Relaxed structures: TiPtS3Se

Biaxial strain was applied to TiPtS3Se in the (0001) plane. Positive strain is tensile. The atoms and the rest of the lattice relaxed, so that the only stress is the imposed one.

TiPtS3Se (P3m1), relaxed in LDA (VASP):
{"group": "P3m1", "cell": {"a": 3.49, "c": 10.39}, "sites": [["Pt", "1a", 0, 0, 0.4907], ["S", "1b", "1/3", "2/3", 0.1349], ["S", "1c", "2/3", "1/3", 0.371], ["S", "1c", "2/3", "1/3", 0.8733], ["Se", "1b", "1/3", "2/3", 0.6257], ["Ti", "1a", 0, 0, 0.0044]]}

TiPtS3Se (P3m1), -1.6% biaxial strain in the (0001) plane, relaxed in r2SCAN+D3(BJ) (our DFT code):
{"group": "P3m1", "cell": {"a": 3.467, "c": 11.278}, "sites": [["Pt", "1a", 0, 0, 0.4911], ["S", "1b", "1/3", "2/3", 0.1267], ["S", "1c", "2/3", "1/3", 0.3771], ["S", "1c", "2/3", "1/3", 0.8818], ["Se", "1b", "1/3", "2/3", 0.6183], ["Ti", "1a", 0, 0, 0.0049]]}

TiPtS3Se (P3m1), -1.6% biaxial strain in the (0001) plane, relaxed in rVV10 (our DFT code):
{"group": "P3m1", "cell": {"a": 3.527, "c": 11.212}, "sites": [["Pt", "1a", 0, 0, 0.4908], ["S", "1b", "1/3", "2/3", 0.1283], ["S", "1c", "2/3", "1/3", 0.374], ["S", "1c", "2/3", "1/3", 0.8801], ["Se", "1b", "1/3", "2/3", 0.622], ["Ti", "1a", 0, 0, 0.0048]]}

TiPtS3Se (P3m1), -1.6% biaxial strain in the (0001) plane, relaxed in LDA (VASP):
{"group": "P3m1", "cell": {"a": 3.434, "c": 10.543}, "sites": [["Pt", "1a", 0, 0, 0.4894], ["S", "1b", "1/3", "2/3", 0.1362], ["S", "1c", "2/3", "1/3", 0.3685], ["S", "1c", "2/3", "1/3", 0.8741], ["Se", "1b", "1/3", "2/3", 0.6265], ["Ti", "1a", 0, 0, 0.0052]]}

TiPtS3Se (P3m1), -0.8% biaxial strain in the (0001) plane, relaxed in r2SCAN+D3(BJ) (our DFT code):
{"group": "P3m1", "cell": {"a": 3.495, "c": 11.187}, "sites": [["Pt", "1a", 0, 0, 0.4914], ["S", "1b", "1/3", "2/3", 0.1265], ["S", "1c", "2/3", "1/3", 0.3777], ["S", "1c", "2/3", "1/3", 0.8817], ["Se", "1b", "1/3", "2/3", 0.6179], ["Ti", "1a", 0, 0, 0.0048]]}

TiPtS3Se (P3m1), -0.8% biaxial strain in the (0001) plane, relaxed in rVV10 (our DFT code):
{"group": "P3m1", "cell": {"a": 3.555, "c": 11.109}, "sites": [["Pt", "1a", 0, 0, 0.4911], ["S", "1b", "1/3", "2/3", 0.1282], ["S", "1c", "2/3", "1/3", 0.3746], ["S", "1c", "2/3", "1/3", 0.8797], ["Se", "1b", "1/3", "2/3", 0.6218], ["Ti", "1a", 0, 0, 0.0047]]}

TiPtS3Se (P3m1), -0.8% biaxial strain in the (0001) plane, relaxed in LDA (VASP):
{"group": "P3m1", "cell": {"a": 3.462, "c": 10.464}, "sites": [["Pt", "1a", 0, 0, 0.4901], ["S", "1b", "1/3", "2/3", 0.1355], ["S", "1c", "2/3", "1/3", 0.3698], ["S", "1c", "2/3", "1/3", 0.8736], ["Se", "1b", "1/3", "2/3", 0.6262], ["Ti", "1a", 0, 0, 0.0048]]}

TiPtS3Se (P3m1), +0.8% biaxial strain in the (0001) plane, relaxed in r2SCAN+D3(BJ) (our DFT code):
{"group": "P3m1", "cell": {"a": 3.551, "c": 11.001}, "sites": [["Pt", "1a", 0, 0, 0.4919], ["S", "1b", "1/3", "2/3", 0.1261], ["S", "1c", "2/3", "1/3", 0.379], ["S", "1c", "2/3", "1/3", 0.8814], ["Se", "1b", "1/3", "2/3", 0.6172], ["Ti", "1a", 0, 0, 0.0045]]}

TiPtS3Se (P3m1), +0.8% biaxial strain in the (0001) plane, relaxed in rVV10 (our DFT code):
{"group": "P3m1", "cell": {"a": 3.613, "c": 10.916}, "sites": [["Pt", "1a", 0, 0, 0.4919], ["S", "1b", "1/3", "2/3", 0.1276], ["S", "1c", "2/3", "1/3", 0.3759], ["S", "1c", "2/3", "1/3", 0.8791], ["Se", "1b", "1/3", "2/3", 0.6213], ["Ti", "1a", 0, 0, 0.0043]]}

TiPtS3Se (P3m1), +0.8% biaxial strain in the (0001) plane, relaxed in LDA (VASP):
{"group": "P3m1", "cell": {"a": 3.518, "c": 10.312}, "sites": [["Pt", "1a", 0, 0, 0.4913], ["S", "1b", "1/3", "2/3", 0.1341], ["S", "1c", "2/3", "1/3", 0.3721], ["S", "1c", "2/3", "1/3", 0.873], ["Se", "1b", "1/3", "2/3", 0.6254], ["Ti", "1a", 0, 0, 0.0041]]}

TiPtS3Se (P3m1), +1.6% biaxial strain in the (0001) plane, relaxed in r2SCAN+D3(BJ) (our DFT code):
{"group": "P3m1", "cell": {"a": 3.579, "c": 10.906}, "sites": [["Pt", "1a", 0, 0, 0.4922], ["S", "1b", "1/3", "2/3", 0.1258], ["S", "1c", "2/3", "1/3", 0.3796], ["S", "1c", "2/3", "1/3", 0.8812], ["Se", "1b", "1/3", "2/3", 0.6169], ["Ti", "1a", 0, 0, 0.0043]]}

TiPtS3Se (P3m1), +1.6% biaxial strain in the (0001) plane, relaxed in rVV10 (our DFT code):
{"group": "P3m1", "cell": {"a": 3.641, "c": 10.824}, "sites": [["Pt", "1a", 0, 0, 0.4922], ["S", "1b", "1/3", "2/3", 0.1272], ["S", "1c", "2/3", "1/3", 0.3765], ["S", "1c", "2/3", "1/3", 0.879], ["Se", "1b", "1/3", "2/3", 0.621], ["Ti", "1a", 0, 0, 0.0041]]}

TiPtS3Se (P3m1), +1.6% biaxial strain in the (0001) plane, relaxed in LDA (VASP):
{"group": "P3m1", "cell": {"a": 3.546, "c": 10.239}, "sites": [["Pt", "1a", 0, 0, 0.4919], ["S", "1b", "1/3", "2/3", 0.1334], ["S", "1c", "2/3", "1/3", 0.3732], ["S", "1c", "2/3", "1/3", 0.8728], ["Se", "1b", "1/3", "2/3", 0.6249], ["Ti", "1a", 0, 0, 0.0038]]}

TiPtS3Se (P3m1), +1.6% biaxial strain in the (0001) plane, other dimensions held, relaxed in r2SCAN+D3(BJ) (our DFT code):
{"group": "P3m1", "cell": {"a": 3.579, "c": 11.095}, "sites": [["Pt", "1a", 0, 0, 0.4921], ["S", "1b", "1/3", "2/3", 0.1241], ["S", "1c", "2/3", "1/3", 0.3811], ["S", "1c", "2/3", "1/3", 0.8833], ["Se", "1b", "1/3", "2/3", 0.615], ["Ti", "1a", 0, 0, 0.0045]]}

TiPtS3Se (P3m1), +1.6% biaxial strain in the (0001) plane, other dimensions held, relaxed in rVV10 (our DFT code):
{"group": "P3m1", "cell": {"a": 3.641, "c": 11.01}, "sites": [["Pt", "1a", 0, 0, 0.4921], ["S", "1b", "1/3", "2/3", 0.1255], ["S", "1c", "2/3", "1/3", 0.378], ["S", "1c", "2/3", "1/3", 0.881], ["Se", "1b", "1/3", "2/3", 0.6191], ["Ti", "1a", 0, 0, 0.0042]]}

TiPtS3Se (P3m1), +1.6% biaxial strain in the (0001) plane, other dimensions held, relaxed in LDA (VASP):
{"group": "P3m1", "cell": {"a": 3.546, "c": 10.387}, "sites": [["Pt", "1a", 0, 0, 0.4917], ["S", "1b", "1/3", "2/3", 0.1318], ["S", "1c", "2/3", "1/3", 0.3745], ["S", "1c", "2/3", "1/3", 0.8747], ["Se", "1b", "1/3", "2/3", 0.6232], ["Ti", "1a", 0, 0, 0.004]]}
